Relaxed structures: Ag3NbS3Se

In Ag3NbS3Se, every Ag atom was replaced by Li or Au. Each began in the structure of Ag3NbS3Se, and the atoms and the lattice relaxed within its symmetry.

Ag3NbS3Se (R3m), relaxed in PBEsol (VASP):
{"group": "R3m", "cell": {"a": 8.526, "c": 10.104}, "sites": [["Ag", "9b", 0.0018, 0.5009, 0.6685], ["Nb", "3a", 0, 0, 0.1693], ["S", "9b", 0.1848, 0.3696, 0.7578], ["Se", "3a", 0, 0, 0.4153]]}

Ag3NbS3Se (R3m), relaxed in LDA (GPAW):
{"group": "R3m", "cell": {"a": 8.395, "c": 9.917}, "sites": [["Ag", "9b", 0.0015, 0.5008, 0.6687], ["Nb", "3a", 0, 0, 0.1693], ["S", "9b", 0.1832, 0.3664, 0.7564], ["Se", "3a", 0, 0, 0.4188]]}

Ag3NbS3Se (R3m), relaxed in M06-SX (VASP):
{"group": "R3m", "cell": {"a": 8.72, "c": 10.243}, "sites": [["Ag", "9b", 0.1672, 0.3345, 0.0029], ["Nb", "3a", 0, 0, 0.1684], ["S", "9b", 0.1885, 0.377, 0.7583], ["Se", "3a", 0, 0, 0.4115]]}

Li3NbS3Se (R3m), relaxed in PBEsol (VASP):
{"group": "R3m", "cell": {"a": 8.666, "c": 10.236}, "sites": [["Li", "9b", 0.0064, 0.5032, 0.6674], ["Nb", "3a", 0, 0, 0.1709], ["S", "9b", 0.1915, 0.383, 0.7618], ["Se", "3a", 0, 0, 0.4049]]}

Li3NbS3Se (R3m), relaxed in LDA (SIESTA):
{"group": "R3m", "cell": {"a": 8.527, "c": 10.034}, "sites": [["Li", "9b", 0.0056, 0.5028, 0.6679], ["Nb", "3a", 0, 0, 0.1705], ["S", "9b", 0.1892, 0.3784, 0.7599], ["Se", "3a", 0, 0, 0.4095]]}

Au3NbS3Se (R3m), relaxed in LDA (GPAW):
{"group": "R3m", "cell": {"a": 8.33, "c": 9.889}, "sites": [["Au", "9b", 0.0014, 0.5007, 0.6682], ["Nb", "3a", 0, 0, 0.1695], ["S", "9b", 0.1804, 0.3609, 0.7554], ["Se", "3a", 0, 0, 0.4231]]}

Au3NbS3Se (R3m), relaxed in M06-SX (VASP):
{"group": "R3m", "cell": {"a": 8.504, "c": 10.105}, "sites": [["Au", "9b", 0.1668, 0.3337, 0.0016], ["Nb", "3a", 0, 0, 0.1691], ["S", "9b", 0.1831, 0.3662, 0.7569], ["Se", "3a", 0, 0, 0.4188]]}

Au3NbS3Se (R3m), held on the lattice of Ag3NbS3Se, relaxed in PBEsol (VASP):
{"group": "R3m", "cell": {"a": 8.526, "c": 10.104}, "sites": [["Au", "9b", 0.0022, 0.5011, 0.668], ["Nb", "3a", 0, 0, 0.1696], ["S", "9b", 0.1836, 0.3672, 0.7575], ["Se", "3a", 0, 0, 0.4175]]}

Au3NbS3Se (R3m), held on the lattice of Ag3NbS3Se, relaxed in r2SCAN (VASP):
{"group": "R3m", "cell": {"a": 8.698, "c": 10.28}, "sites": [["Au", "9b", 0.0013, 0.5007, 0.6677], ["Nb", "3a", 0, 0, 0.1699], ["S", "9b", 0.1864, 0.3728, 0.7589], ["Se", "3a", 0, 0, 0.4138]]}

Au3NbS3Se (R3m), held on the lattice of Ag3NbS3Se, relaxed in HSE06 (VASP):
{"group": "R3m", "cell": {"a": 8.796, "c": 10.422}, "sites": [["Au", "9b", 0.001, 0.5005, 0.6679], ["Nb", "3a", 0, 0, 0.1695], ["S", "9b", 0.1894, 0.3788, 0.7607], ["Se", "3a", 0, 0, 0.4079]]}

Au3NbS3Se (R3m), held on the lattice of Ag3NbS3Se, relaxed in LDA (SIESTA):
{"group": "R3m", "cell": {"a": 8.461, "c": 9.954}, "sites": [["Au", "9b", 0.0037, 0.5019, 0.6673], ["Nb", "3a", 0, 0, 0.1706], ["S", "9b", 0.182, 0.3639, 0.7556], ["Se", "3a", 0, 0, 0.424]]}
